Relaxed structures: Hg4STe3

In Hg4STe3, every Hg atom was replaced by Zn or Cd. Each began in the structure of Hg4STe3, and the atoms and the lattice relaxed within its symmetry.

Hg4STe3 (R3m), relaxed in PBEsol (VASP):
{"group": "R3m", "cell": {"a": 4.501, "c": 44.111}, "sites": [["Hg", "3a", 0, 0, 0.261], ["Hg", "3a", 0, 0, 0.5074], ["Hg", "3a", 0, 0, 0.7537], ["Hg", "3a", 0, 0, 0.9995], ["S", "3a", 0, 0, 0.3187], ["Te", "3a", 0, 0, 0.0638], ["Te", "3a", 0, 0, 0.5708], ["Te", "3a", 0, 0, 0.8172]]}

Zn4STe3 (R3m), relaxed in r2SCAN (VASP):
{"group": "R3m", "cell": {"a": 4.206, "c": 41.094}, "sites": [["S", "3a", 0, 0, 0.682], ["Te", "3a", 0, 0, 0.1825], ["Te", "3a", 0, 0, 0.4287], ["Te", "3a", 0, 0, 0.9362], ["Zn", "3a", 0, 0, 0.0005], ["Zn", "3a", 0, 0, 0.2466], ["Zn", "3a", 0, 0, 0.4927], ["Zn", "3a", 0, 0, 0.7387]]}

Cd4STe3 (R3m), relaxed in r2SCAN (VASP):
{"group": "R3m", "cell": {"a": 4.52, "c": 44.308}, "sites": [["Cd", "3a", 0, 0, 0.0005], ["Cd", "3a", 0, 0, 0.2465], ["Cd", "3a", 0, 0, 0.4927], ["Cd", "3a", 0, 0, 0.7388], ["S", "3a", 0, 0, 0.6813], ["Te", "3a", 0, 0, 0.1827], ["Te", "3a", 0, 0, 0.4289], ["Te", "3a", 0, 0, 0.9365]]}

Cd4STe3 (R3m), held on the lattice of Hg4STe3, relaxed in r2SCAN (VASP):
{"group": "R3m", "cell": {"a": 4.546, "c": 44.465}, "sites": [["Cd", "3a", 0, 0, 0.0004], ["Cd", "3a", 0, 0, 0.2466], ["Cd", "3a", 0, 0, 0.4927], ["Cd", "3a", 0, 0, 0.7389], ["S", "3a", 0, 0, 0.6814], ["Te", "3a", 0, 0, 0.1827], ["Te", "3a", 0, 0, 0.4289], ["Te", "3a", 0, 0, 0.9364]]}

Cd4STe3 (R3m), held on the lattice of Hg4STe3, relaxed in PBEsol (VASP):
{"group": "R3m", "cell": {"a": 4.501, "c": 44.111}, "sites": [["Cd", "3a", 0, 0, 0.2611], ["Cd", "3a", 0, 0, 0.5073], ["Cd", "3a", 0, 0, 0.7535], ["Cd", "3a", 0, 0, 0.9995], ["S", "3a", 0, 0, 0.3186], ["Te", "3a", 0, 0, 0.0636], ["Te", "3a", 0, 0, 0.571], ["Te", "3a", 0, 0, 0.8173]]}
